Relaxed structures: Rh3Pt5

In Rh3Pt5, one Pt atom in 20 (next to 6 Pt and 6 Rh) was replaced by Ni, Zn or Ag. All runs used one cell of 32 atoms, in which the atoms and the lattice relaxed.

Rh3Pt5 (I4/mmm), relaxed in r2SCAN:
{"group": "I4/mmm", "cell": {"a": 5.505, "c": 7.762}, "sites": [["Pt", "2b", 0, 0, 0.5], ["Pt", "8f", 0.25, 0.25, 0.25], ["Rh", "2a", 0, 0, 0], ["Rh", "4c", 0, 0.5, 0]]}

Ni substituting for Pt (next to 6 Pt and 6 Rh) in Rh3Pt5 (I4/mmm), 1 in 20, spin-polarized, relaxed in r2SCAN:
{"group": "C2/m", "cell": {"a": 17.385, "b": 7.758, "c": 7.757, "beta": 116.47}, "sites": [["Ni", "2b", 0, 0.5, 0], ["Pt", "2a", 0, 0, 0], ["Pt", "2c", 0, 0, 0.5], ["Pt", "2d", 0, 0.5, 0.5], ["Pt", "4e", 0.25, 0.25, 0], ["Pt", "4f", 0.25, 0.25, 0.5], ["Pt", "4i", 0.1237, 0, 0.3731], ["Pt", "4i", 0.1237, 0.5, 0.878], ["Pt", "4i", 0.2487, 0, 0.7485], ["Pt", "4i", 0.2498, 0, 0.2503], ["Pt", "8j", 0, 0.2549, 0.245], ["Rh", "4i", 0.1238, 0.5, 0.37], ["Rh", "4i", 0.124, 0, 0.8749], ["Rh", "8j", 0.1239, 0.2535, 0.1243], ["Rh", "8j", 0.124, 0.2515, 0.6243]]}

Ni substituting for Pt (next to 6 Pt and 6 Rh) in Rh3Pt5 (I4/mmm), 1 in 20, spin-polarized, relaxed in PBEsol:
{"group": "C2/m", "cell": {"a": 17.227, "b": 7.716, "c": 7.717, "beta": 116.59}, "sites": [["Ni", "2d", 0, 0.5, 0.5], ["Pt", "2a", 0, 0, 0], ["Pt", "2b", 0, 0.5, 0], ["Pt", "2c", 0, 0, 0.5], ["Pt", "4e", 0.25, 0.25, 0], ["Pt", "4f", 0.25, 0.25, 0.5], ["Pt", "4i", 0.1235, 0.5, 0.3781], ["Pt", "4i", 0.124, 0, 0.874], ["Pt", "4i", 0.2495, 0, 0.2492], ["Pt", "4i", 0.2497, 0, 0.7499], ["Pt", "8j", 0.0001, 0.2538, 0.7463], ["Rh", "4i", 0.1238, 0.5, 0.8709], ["Rh", "4i", 0.1243, 0, 0.375], ["Rh", "8j", 0.1237, 0.2529, 0.6242], ["Rh", "8j", 0.1245, 0.2514, 0.125]]}

Zn substituting for Pt (next to 6 Pt and 6 Rh) in Rh3Pt5 (I4/mmm), 1 in 20, relaxed in r2SCAN:
{"group": "C2/m", "cell": {"a": 17.331, "b": 7.772, "c": 7.78, "beta": 116.62}, "sites": [["Pt", "2a", 0, 0, 0], ["Pt", "2b", 0, 0.5, 0], ["Pt", "2c", 0, 0, 0.5], ["Pt", "4e", 0.25, 0.25, 0], ["Pt", "4f", 0.25, 0.25, 0.5], ["Pt", "4i", 0.1232, 0, 0.8737], ["Pt", "4i", 0.124, 0.5, 0.3786], ["Pt", "4i", 0.249, 0, 0.2483], ["Pt", "4i", 0.2496, 0, 0.7501], ["Pt", "8j", 0.0002, 0.2544, 0.2545], ["Rh", "4i", 0.1238, 0, 0.3746], ["Rh", "4i", 0.1243, 0.5, 0.8721], ["Rh", "8j", 0.1242, 0.2519, 0.1245], ["Rh", "8j", 0.1246, 0.2517, 0.6252], ["Zn", "2d", 0, 0.5, 0.5]]}

Zn substituting for Pt (next to 6 Pt and 6 Rh) in Rh3Pt5 (I4/mmm), 1 in 20, relaxed in PBEsol:
{"group": "C2/m", "cell": {"a": 17.245, "b": 7.729, "c": 7.733, "beta": 116.63}, "sites": [["Pt", "2a", 0, 0, 0], ["Pt", "2b", 0, 0.5, 0], ["Pt", "2c", 0, 0, 0.5], ["Pt", "4e", 0.25, 0.25, 0], ["Pt", "4f", 0.25, 0.25, 0.5], ["Pt", "4i", 0.1236, 0, 0.874], ["Pt", "4i", 0.124, 0.5, 0.3781], ["Pt", "4i", 0.2493, 0, 0.2488], ["Pt", "4i", 0.2497, 0, 0.7501], ["Pt", "8j", 0.0001, 0.2536, 0.2538], ["Rh", "4i", 0.1241, 0, 0.3749], ["Rh", "4i", 0.1245, 0.5, 0.8728], ["Rh", "8j", 0.1244, 0.2516, 0.1247], ["Rh", "8j", 0.1247, 0.2513, 0.6253], ["Zn", "2d", 0, 0.5, 0.5]]}

Ag substituting for Pt (next to 6 Pt and 6 Rh) in Rh3Pt5 (I4/mmm), 1 in 20, relaxed in r2SCAN:
{"group": "C2/m", "cell": {"a": 17.368, "b": 7.791, "c": 7.803, "beta": 116.65}, "sites": [["Ag", "2c", 0, 0, 0.5], ["Pt", "2a", 0, 0, 0], ["Pt", "2b", 0, 0.5, 0], ["Pt", "2d", 0, 0.5, 0.5], ["Pt", "4e", 0.25, 0.25, 0], ["Pt", "4f", 0.25, 0.25, 0.5], ["Pt", "4i", 0.1244, 0.5, 0.3736], ["Pt", "4i", 0.1251, 0, 0.8751], ["Pt", "4i", 0.2495, 0, 0.7492], ["Pt", "4i", 0.2496, 0.5, 0.7493], ["Pt", "8j", 0.0002, 0.2506, 0.751], ["Rh", "4i", 0.1251, 0.5, 0.8747], ["Rh", "4i", 0.126, 0, 0.3737], ["Rh", "8j", 0.1253, 0.2492, 0.1252], ["Rh", "8j", 0.1261, 0.2519, 0.6258]]}

Ag substituting for Pt (next to 6 Pt and 6 Rh) in Rh3Pt5 (I4/mmm), 1 in 20, relaxed in PBEsol:
{"group": "C2/m", "cell": {"a": 17.278, "b": 7.744, "c": 7.752, "beta": 116.6}, "sites": [["Ag", "2c", 0, 0, 0.5], ["Pt", "2a", 0, 0, 0], ["Pt", "2b", 0, 0.5, 0], ["Pt", "2d", 0, 0.5, 0.5], ["Pt", "4e", 0.25, 0.25, 0], ["Pt", "4f", 0.25, 0.25, 0.5], ["Pt", "4i", 0.1246, 0.5, 0.3739], ["Pt", "4i", 0.1251, 0, 0.8752], ["Pt", "4i", 0.2495, 0, 0.7494], ["Pt", "4i", 0.2497, 0.5, 0.7494], ["Pt", "8j", 0.0001, 0.2508, 0.7511], ["Rh", "4i", 0.1252, 0.5, 0.8748], ["Rh", "4i", 0.1259, 0, 0.3738], ["Rh", "8j", 0.1254, 0.2494, 0.1253], ["Rh", "8j", 0.126, 0.2518, 0.6257]]}
